LaCdPTe (R-3m)

This crystal was derived from LaZnPS (R-3m) by replacing Zn by Cd, then replacing S by Te.

Method
The geometry is from r2SCAN (VASP, 520 eV cutoff) under symmetry constraints. Single-point runs followed with the hybrid HSE06 (VASP). Values from PBEsol (VASP) follow a separate relaxation.

Computing times, on virtual CPUs of a shared Intel Xeon server
Method | k-points | One run
r2SCAN (VASP) | 6×6×6 | 2.4 min on 6 CPUs
PBEsol (VASP) | 6×6×6 | 5.7 min on 1 CPU
TASK (VASP) | 6×6×6 | 8.4 min on 1 CPU
r2SCANh (VASP) | 4×4×4 | 14 min on 16 CPUs
HSE06 (VASP) | 4×4×4 | 14 min on 16 CPUs
One run is the wall time to compute the 8-atom cell from scratch, at fixed geometry with those k-points, plus any analysis of its bands, orbitals and charges, which differs between methods.

An atom moved by 0.9 Å as the cell relaxed, so its bonds may not be those that it was built with. The cell's proportions changed by 27% as it relaxed. Spin-orbit coupling is left out of the properties listed below, though the crystal holds Te. The formation energy's elemental references include orthorhombic P.

Structure
The crystal is trigonal (R-3m). Its primitive cell in POSCAR format:
LaCdPTe
1.0
0 -3.8683 -2.2334
0 3.8683 -2.2334
14.4066 1.2894 2.2334
P Te Cd La
2 2 2 2
Direct
0.7485 0.3742 0.1227
0.2515 0.6258 0.8773
0.4179 0.209 0.6269
0.5821 0.791 0.3731
0.6208 0.3104 0.9312
0.3792 0.6896 0.0688
0.1698 0.0849 0.2547
0.8302 0.9151 0.7453

Properties
Method | Band gap (eV) | Formation energy (eV/atom) | Volume per atom (Å³) | Bulk modulus (GPa)
r2SCAN | 0.64 | −1.049 | 31.12 | 22
HSE06 | 0.97 | n/a | n/a | n/a
PBEsol | 0.31 | −0.834 | 29.12 | 28

In r2SCAN the valence edge is mainly Te p and P p; the conduction edge is mainly Cd s. The machine-learned potential SevenNet-0 disagrees on the volume per atom, giving 34.18 Å³. mBJ in the program VASP has no result, as it failed a test of convergence.

Stability
At 0 K, PBEsol finds no imaginary vibration at the zone centre, though the machine-learned potential SevenNet-0 finds almost no stiffness against one strain.